Relaxed structures: Cd2SSe

The amount of Sb in Cd2SSe was varied, by putting it in place of one Cd atom (next to 3 S and 1 Se) in cells of 36, 16 and 8 atoms. In each cell the atoms and the lattice relaxed.

Sb substituting for Cd (next to 3 S and 1 Se) in Cd2SSe (P3m1), 5.56% Sb, relaxed in PBE (GPAW):
{"group": "R3m", "cell": {"a": 12.923, "c": 20.999}, "sites": [["Cd", "3a", 0, 0, 0.1087], ["Cd", "3a", 0, 0, 0.443], ["Cd", "9b", 0.1074, 0.5537, 0.2792], ["Cd", "9b", 0.1091, 0.2182, 0.9477], ["Cd", "9b", 0.1106, 0.2212, 0.2827], ["Cd", "18c", 0.0063, 0.3351, 0.1094], ["S", "9b", 0.0946, 0.5473, 0.4022], ["S", "9b", 0.1105, 0.221, 0.0704], ["S", "9b", 0.1109, 0.2218, 0.4052], ["Sb", "3a", 0, 0, 0.7532], ["Se", "3a", 0, 0, 0.2367], ["Se", "3a", 0, 0, 0.5717], ["Se", "3a", 0, 0, 0.8984], ["Se", "18c", 0.0021, 0.3346, 0.9033]]}

Sb substituting for Cd (next to 3 S and 1 Se) in Cd2SSe (P3m1), 25% Sb, relaxed in PBE (GPAW):
8
Lattice="2.2506 3.6742 -0.3311 2.053 -3.5602 0.0011 1.1134 0.647 -14.6767" pbc="T T T"
Sb 3.299 -0.499 -14.522
Se 2.258 -1.093 -11.959
Cd 2.431 1.38 -10.983
S 2.771 1.577 -8.474
Cd 2.713 -0.828 -7.529
Se 2.876 -0.727 -4.874
Cd 3.105 1.778 -3.993
S 2.681 1.518 -1.482
